MgZr6Al (Amm2)

This crystal was built from MgZr6Al (P4/mmm) by rearranging the Mg and Al atoms into a pattern of space group Amm2.

The geometry is from r2SCAN (VASP, 450 eV cutoff) under symmetry constraints. Values from PBEsol (VASP) and the machine-learned potential PET-OMAD-S follow a separate relaxation.

Computing times, on virtual CPUs of a shared Intel Xeon server
Method | k-points | One run
r2SCAN (VASP) | 5×4×5 | not given
r2SCAN (GPAW) | 5×4×5 | 2.7 h on 8 CPUs
PBEsol (VASP) | 5×4×5 | not given
MS-PBEl (VASP) | 5×4×5 | not given
PET-OMAD-S | n/a | under 1 s on 1 CPU
One run is the wall time to compute the 24-atom cell from scratch, at fixed geometry with those k-points, plus any analysis of its bands, orbitals and charges, which differs between methods.

The density of states is a broadened average over interpolated bands, and can be 20% or more from the value at the Fermi level itself. The k-mesh alone can make changes of about 3% in the density of states, so its trend here is hardly resolved.

Orthorhombic, Amm2 (No. 38), with a = 8.856 Å, b = 6.249 Å, c = 18.779 Å
Mg 2a (0, 0, 0.9987), 2a (0, 0, 0.3338), 2b (1/2, 0, 0.0010)
Al 2a (0, 0, 0.6676), 2b (1/2, 0, 0.3336), 2b (1/2, 0, 0.6653)
Zr 2a (0, 0, 0.5033), 2a (0, 0, 0.8305), 2a (0, 0, 0.1665), 2b (1/2, 0, 0.4998), 2b (1/2, 0, 0.8305), 2b (1/2, 0, 0.1694), 8f (0.254, 0.247, 0.4153), 8f (0.254, 0.253, 0.2488), 8f (0.249, 0.255, 0.0859)

Method | Formation energy (eV/atom) | Volume per atom (Å³) | Bulk modulus (GPa) | Density of states within 0.4 eV of E_F (states/eV per atom)
r2SCAN | −0.152 | 21.65 | n/a | 0.86
PBEsol | −0.158 | 20.93 | n/a | 0.91
PET-OMAD-S | −0.150 | 20.93 | 84 | n/a

It has no band gap in r2SCAN, and the states at the Fermi level are mainly Zr d.

At 0 K, PET-OMAD-S finds no imaginary vibration in a supercell of 48 atoms. In r2SCAN another ordering, of space group Cmmm, lies 3 meV/atom lower.